Relaxed structures: TiNbAl6

In TiNbAl6, every Ti atom was replaced by Co, Mo or Ta. Each began in the structure of TiNbAl6, and the atoms and the lattice relaxed within its symmetry.

MoNbAl6 (C2/m), relaxed in LDA (GPAW):
{"group": "C2/m", "cell": {"a": 9.181, "b": 3.811, "c": 7.466, "beta": 114.03}, "sites": [["Al", "4i", 0.0015, 0.5, 0.7448], ["Al", "4i", 0.2486, 0, 0.376], ["Al", "4i", 0.2495, 0.5, 0.1262], ["Mo", "2c", 0, 0, 0.5], ["Nb", "2a", 0, 0, 0]]}

TaNbAl6 (C2/m), relaxed in LDA (GPAW):
{"group": "C2/m", "cell": {"a": 9.29, "b": 3.796, "c": 7.593, "beta": 114.12}, "sites": [["Al", "4i", 0.0003, 0.5, 0.7507], ["Al", "4i", 0.2497, 0, 0.8744], ["Al", "4i", 0.2497, 0.5, 0.6245], ["Nb", "2a", 0, 0, 0], ["Ta", "2c", 0, 0, 0.5]]}

CoNbAl6 (C2/m), held on the lattice of TiNbAl6, relaxed in LDA (GPAW):
{"group": "C2/m", "cell": {"a": 9.321, "b": 3.783, "c": 7.573, "beta": 114.02}, "sites": [["Al", "4i", 0, 0.5, 0.2743], ["Al", "4i", 0.2419, 0, 0.376], ["Al", "4i", 0.2482, 0.5, 0.125], ["Co", "2c", 0, 0, 0.5], ["Nb", "2a", 0, 0, 0]]}
